Trigonal NaGaS2 from first principles

This crystal was built from NaInS2 (P-3m1) by replacing In by Ga.

VASP relaxed the cell in r2SCAN, with PBE PAW potentials (Na_pv, S, Ga_d), a 450 eV cutoff, Gaussian smearing of 0.02 eV. That geometry also served for G0W0@HSE06 (VASP).

Computing times, on virtual CPUs of a shared Intel Xeon server
Method | k-points | One run
r2SCAN (VASP) | 9×9×4 | not given
SCAN (GPAW) | 9×9×4 | 54 s on 2 CPUs
TASK (GPAW) | 9×9×4 | 47 s on 2 CPUs
HSE12 (VASP) | 5×5×2 | not given
HSE06 (VASP) | 6×6×3 | not given
G0W0@HSE06 (VASP) | 5×5×2 | not given
evGW0@r2SCAN (VASP) | 5×5×2 | not given
One run is the wall time to compute the 4-atom cell from scratch, at fixed geometry with those k-points, plus any analysis of its bands, orbitals and charges, which differs between methods. Semilocal runs correct the energies, forces and stresses of HSE06 (VASP) for a coarse k-mesh, and a single run's time leaves them out.

The G0W0@HSE06 k-mesh misses a band edge, which was reached by a step of 0.32 eV along the r2SCAN bands. The formation energy's elemental references include the S8 molecule. A mobility here is the drift mobility that phonons alone allow, with no impurities, defects or alloy disorder; a Hall mobility can be 0.6 to 2 times that. It is from the Boltzmann equation at the r2SCAN geometry, with bands fitted to a separate HSE06 run and spin–orbit coupling added. The phonons and couplings are PBEsol's, as the program for them takes no meta-GGA. The phonons are adjusted to match the speeds of sound and zone-centre vibrations of r2SCAN (VASP), and PBEsol's permittivity is lowered by a rule tuned to measured ones. In tests with r2SCAN the mobility was 0.7 to 1.2 times the highest measured one for the purest crystals (Si, Ge, GaAs and InP). Across 33 crystals this ratio was typically 1.3, as it was with PBEsol, and between 0.8 and 5 in four cases out of five. A change of under about 10% can be numerical.

Trigonal, P-3m1 (No. 164), with a = 3.594 Å, c = 6.611 Å
Na 1a (0, 0, 0)
S 2d (1/3, 2/3, 0.295)
Ga 1b (0, 0, 1/2)

Property | r2SCAN | G0W0@HSE06
Band gap (eV) | 2.00 | 3.19
Formation energy (eV/atom) | −1.012 | n/a
Volume per atom (Å³) | 18.49 | n/a
Electron mobility at 300 K (mean over directions), in cm²/(V s) | 34.7 | n/a

In r2SCAN the gap is indirect; the valence edge is mainly S p; the conduction edge is mainly Ga s and S p. The self-consistent evGW0@r2SCAN in the program VASP gives a band gap of 3.12 eV.

At 0 K, r2SCAN finds no imaginary vibration at the zone centre.